Relaxed structures: Ga2Al3P3Sb2

Films of Ga2Al3P3Sb2 were cut with (010) or (100) faces. Each has the bulk's composition, and bare surfaces. Indices refer to the conventional cell of the ordered crystal (Imm2). The in-plane lattice was held at the bulk's, and all atoms relaxed.

Ga2Al3P3Sb2 (Imm2), relaxed in HSE06:
{"group": "Imm2", "cell": {"a": 4.057, "b": 20.275, "c": 5.743}, "sites": [["Al", "2b", 0, 0.5, 0.9776], ["Al", "4d", 0, 0.1003, 0.033], ["Ga", "4d", 0, 0.2902, 0.9795], ["P", "2a", 0, 0, 0.2524], ["P", "4d", 0, 0.201, 0.2491], ["Sb", "4d", 0, 0.3956, 0.2484]]}

The (010) surface of Ga2Al3P3Sb2 (Imm2), 10.1 Å film, relaxed in HSE06:
10
Lattice="5.7427 0 0 0 4.057 0 0 0 21.515" pbc="T T F"
P 1.346 0 6.547
Ga 2.47 2.029 6.989
Al 0.32 0 8.681
Sb 4.442 2.029 8.661
P 1.54 0 10.758
Al 2.838 2.029 10.758
Al 0.32 0 12.834
Sb 4.442 2.029 12.854
Ga 2.47 2.029 14.526
P 1.346 0 14.968

The (010) surface of Ga2Al3P3Sb2 (Imm2), 10.1 Å film, relaxed in PBEsol:
10
Lattice="5.7207 0 0 0 4.0459 0 0 0 21.515" pbc="T T F"
P 1.327 0 6.538
Ga 2.445 2.023 7.005
Al 0.335 0 8.686
Sb 4.43 2.023 8.654
P 1.543 0 10.758
Al 2.836 2.023 10.758
Al 0.335 0 12.829
Sb 4.43 2.023 12.861
Ga 2.445 2.023 14.51
P 1.327 0 14.977

The (010) surface of Ga2Al3P3Sb2 (Imm2), 10.1 Å film, relaxed in r2SCAN:
10
Lattice="5.7411 0 0 0 4.0574 0 0 0 21.515" pbc="T T F"
P 1.349 0 6.546
Ga 2.468 2.029 6.985
Al 0.32 0 8.679
Sb 4.439 2.029 8.655
P 1.54 0 10.758
Al 2.837 2.029 10.758
Al 0.32 0 12.836
Sb 4.439 2.029 12.86
Ga 2.468 2.029 14.53
P 1.349 0 14.97

The (100) surface of Ga2Al3P3Sb2 (Imm2), 8.1 Å film, relaxed in HSE06:
40
Lattice="5.7427 0 0 0 20.2754 0 0 0 19.069" pbc="T T F"
Sb 4.288 7.967 5.988
Sb 4.288 12.308 5.988
P 4.367 0 6.466
P 4.315 3.997 6.454
P 4.315 16.279 6.454
Al 3.111 10.138 6.936
Al 3.284 1.982 7.011
Ga 3.055 5.872 7.009
Ga 3.055 14.404 7.009
Al 3.284 18.293 7.011
Al 0.025 8.088 8.224
Al 0.025 12.188 8.224
P 1.292 10.138 8.425
Ga 5.51 4.196 8.495
P 1.282 6.061 8.545
P 1.282 14.215 8.545
Ga 5.51 16.08 8.495
Al 5.409 0 8.578
Sb 1.301 2.066 8.683
Sb 1.301 18.21 8.683
Sb 4.172 8.072 10.386
Sb 4.172 12.204 10.386
P 4.154 4.077 10.524
Al 2.538 10.138 10.491
P 4.154 16.198 10.524
P 4.163 0 10.644
Ga 2.639 5.942 10.574
Ga 2.639 14.333 10.574
Al 2.896 2.05 10.845
Al 2.896 18.225 10.845
Al 0.24 0 12.133
Ga 0.183 4.266 12.06
Al 0.412 8.155 12.058
Al 0.412 12.12 12.058
Ga 0.183 16.009 12.06
P 1.443 6.141 12.615
P 1.496 10.138 12.603
P 1.443 14.134 12.615
Sb 1.417 2.17 13.081
Sb 1.417 18.105 13.081

The (100) surface of Ga2Al3P3Sb2 (Imm2), 8.1 Å film, relaxed in PBEsol:
40
Lattice="5.7207 0 0 0 20.2302 0 0 0 19.069" pbc="T T F"
Sb 4.27 7.942 5.994
Sb 4.27 12.289 5.994
P 4.359 0 6.44
P 4.313 3.995 6.451
P 4.313 16.235 6.451
Al 3.283 1.98 7.03
Ga 3.052 5.855 7.038
Al 3.124 10.115 6.987
Ga 3.052 14.376 7.038
Al 3.283 18.251 7.03
Al 0.018 8.066 8.228
Al 0.018 12.164 8.228
P 1.272 10.115 8.44
Ga 5.479 4.198 8.499
Ga 5.479 16.032 8.499
Al 5.367 0 8.567
P 1.275 6.045 8.556
P 1.275 14.185 8.556
Sb 1.282 2.067 8.684
Sb 1.282 18.163 8.684
Sb 4.143 8.048 10.385
Sb 4.143 12.182 10.385
P 4.135 4.07 10.513
Al 2.507 10.115 10.502
P 4.135 16.16 10.513
P 4.133 0 10.629
Ga 2.619 5.917 10.57
Ga 2.619 14.313 10.57
Al 2.879 2.049 10.841
Al 2.879 18.182 10.841
Ga 0.192 4.26 12.031
Al 0.422 8.135 12.039
Al 0.422 12.095 12.039
Ga 0.192 15.97 12.031
Al 0.264 0 12.082
P 1.453 6.12 12.618
P 1.499 10.115 12.629
P 1.453 14.111 12.618
Sb 1.409 2.174 13.075
Sb 1.409 18.057 13.075

The (100) surface of Ga2Al3P3Sb2 (Imm2), 8.1 Å film, relaxed in r2SCAN:
40
Lattice="5.7411 0 0 0 20.2799 0 0 0 19.069" pbc="T T F"
Sb 4.284 7.965 5.992
Sb 4.284 12.315 5.992
P 4.361 0 6.463
P 4.319 4.004 6.463
P 4.319 16.276 6.463
Al 3.099 10.14 6.923
Al 3.283 1.987 6.996
Ga 3.054 5.871 7.009
Ga 3.054 14.409 7.009
Al 3.283 18.293 6.996
Al 0.025 8.088 8.232
Al 0.025 12.192 8.232
P 1.292 10.14 8.425
Ga 5.512 4.2 8.5
P 1.285 6.06 8.542
P 1.285 14.22 8.542
Ga 5.512 16.08 8.5
Al 5.406 0 8.572
Sb 1.3 2.069 8.669
Sb 1.3 18.211 8.669
Sb 4.171 8.071 10.4
Sb 4.171 12.209 10.4
P 4.156 4.08 10.527
Al 2.536 10.14 10.497
P 4.156 16.2 10.527
P 4.162 0 10.644
Ga 2.641 5.94 10.569
Ga 2.641 14.34 10.569
Al 2.896 2.052 10.837
Al 2.896 18.228 10.837
Al 0.229 0 12.146
Ga 0.183 4.269 12.06
Al 0.412 8.153 12.073
Al 0.412 12.127 12.073
Ga 0.183 16.011 12.06
P 1.448 6.136 12.606
P 1.49 10.14 12.606
P 1.448 14.144 12.606
Sb 1.414 2.175 13.077
Sb 1.414 18.105 13.077
